Relaxed structures: Y6PdIn2

One point defect at a time was put into Y6PdIn2: In vacancy; In interstitial; B interstitial. The perfect cell has 27 atoms. Its lattice was held, and the atoms relaxed.

Y6PdIn2 (P-62m), relaxed in PBEsol:
{"group": "P-62m", "cell": {"a": 8.685, "c": 3.706}, "sites": [["In", "2d", "1/3", "2/3", 0.5], ["Pd", "1a", 0, 0, 0], ["Y", "3f", 0, 0.6032, 0], ["Y", "3g", 0, 0.2487, 0.5]]}

A neutral In vacancy in Y6PdIn2 (P-62m), 27-atom cell, relaxed in r2SCAN:
{"group": "P-6", "cell": {"a": 8.765, "c": 11.484}, "sites": [["In", "1e", "2/3", "1/3", 0], ["In", "2h", "1/3", "2/3", 0.3633], ["In", "2i", "2/3", "1/3", 0.2937], ["Pd", "1b", 0, 0, 0.5], ["Pd", "2g", 0, 0, 0.1663], ["Y", "3j", 0.2598, 0.2277, 0], ["Y", "3k", 0.4162, 0.0321, 0.5], ["Y", "6l", 0.0398, 0.423, 0.1632], ["Y", "6l", 0.2487, 0.2472, 0.3323]]}

A neutral In vacancy in Y6PdIn2 (P-62m), 27-atom cell, relaxed in PBEsol:
{"group": "P-6", "cell": {"a": 8.685, "c": 11.117}, "sites": [["In", "1e", "2/3", "1/3", 0], ["In", "2h", "1/3", "2/3", 0.3617], ["In", "2i", "2/3", "1/3", 0.2972], ["Pd", "1b", 0, 0, 0.5], ["Pd", "2g", 0, 0, 0.167], ["Y", "3j", 0.2592, 0.2308, 0], ["Y", "3k", 0.4107, 0.0248, 0.5], ["Y", "6l", 0.0355, 0.4198, 0.1628], ["Y", "6l", 0.2516, 0.249, 0.3326]]}

A neutral In interstitial in Y6PdIn2 (P-62m), 27-atom cell, relaxed in r2SCAN:
28
Lattice="8.7647 0 0 -4.3824 7.5905 0 0 0 11.4842" pbc="T T T"
Y 3.405 0.349 0
In 6.267 2.575 0
Y 2.937 4.348 0
Y -0.329 4.671 0
Pd 4.48 7.335 0
Y 2.136 7.42 1.81
Y 0.853 1.929 1.855
Y -3.145 5.597 1.885
In 4.266 2.435 2.21
In 0.102 5.093 2.843
Pd 4.324 7.561 3.775
Y 3.267 0.08 3.898
Y 6.88 2.859 3.87
Y 2.874 4.579 3.903
Y 0.943 1.922 5.742
In 4.324 2.438 5.742
In -0.049 4.992 5.742
Y -3.225 5.692 5.742
Y 2.13 7.442 5.742
Y 3.267 0.08 7.586
Y 6.88 2.859 7.614
Y 2.874 4.579 7.582
Pd 4.324 7.561 7.709
In 0.102 5.093 8.642
In 4.266 2.435 9.274
Y 0.853 1.929 9.629
Y -3.145 5.597 9.599
Y 2.136 7.42 9.674

A neutral In interstitial in Y6PdIn2 (P-62m), 27-atom cell, relaxed in PBEsol:
28
Lattice="8.6854 0 0 -4.3427 7.5217 0 0 0 11.1166" pbc="T T T"
Y 3.371 0.278 0
In 6.229 2.51 0
Y 2.866 4.35 0
Y -0.354 4.577 0
Pd 4.411 7.307 0
Y 0.863 1.926 1.801
Y -3.112 5.515 1.812
Y 2.12 7.373 1.779
In 4.21 2.41 2.136
In 0.118 5.084 2.746
Y 6.841 2.834 3.726
Pd 4.3 7.474 3.675
Y 3.203 0.079 3.781
Y 2.855 4.562 3.778
Y 0.941 1.933 5.558
In 4.292 2.418 5.558
In -0.044 4.948 5.558
Y -3.172 5.581 5.558
Y 2.083 7.397 5.558
Y 3.203 0.079 7.336
Y 2.855 4.562 7.338
Y 6.841 2.834 7.391
Pd 4.3 7.474 7.441
In 0.118 5.084 8.37
In 4.21 2.41 8.98
Y 0.863 1.926 9.315
Y -3.112 5.515 9.305
Y 2.12 7.373 9.338

A neutral B interstitial in Y6PdIn2 (P-62m), 27-atom cell, relaxed in r2SCAN:
{"group": "Amm2", "cell": {"a": 11.484, "b": 15.181, "c": 8.765}, "sites": [["B", "2a", 0, 0, 0.8335], ["In", "4e", 0.5, 0.1654, 0.4853], ["In", "8f", 0.1725, 0.1726, 0.4943], ["Pd", "2a", 0, 0, 0.0744], ["Pd", "4c", 0.3389, 0, 0.979], ["Y", "2a", 0, 0, 0.5592], ["Y", "2b", 0.5, 0, 0.2312], ["Y", "4c", 0.1939, 0, 0.2478], ["Y", "4c", 0.3336, 0, 0.5953], ["Y", "4d", 0, 0.1887, 0.1978], ["Y", "4e", 0.5, 0.1252, 0.8585], ["Y", "8f", 0.1627, 0.1203, 0.8628], ["Y", "8f", 0.3354, 0.2001, 0.1873]]}

A neutral B interstitial in Y6PdIn2 (P-62m), 27-atom cell, relaxed in PBEsol:
{"group": "Amm2", "cell": {"a": 11.117, "b": 15.043, "c": 8.685}, "sites": [["B", "2a", 0, 0, 0.8274], ["In", "4e", 0.5, 0.1649, 0.4866], ["In", "8f", 0.1718, 0.1725, 0.4947], ["Pd", "2a", 0, 0, 0.0688], ["Pd", "4c", 0.3407, 0, 0.9798], ["Y", "2a", 0, 0, 0.5539], ["Y", "2b", 0.5, 0, 0.2354], ["Y", "4c", 0.1959, 0, 0.2489], ["Y", "4c", 0.3318, 0, 0.5993], ["Y", "4d", 0, 0.1883, 0.1965], ["Y", "4e", 0.5, 0.1277, 0.8575], ["Y", "8f", 0.1629, 0.1214, 0.8629], ["Y", "8f", 0.3354, 0.1995, 0.1874]]}
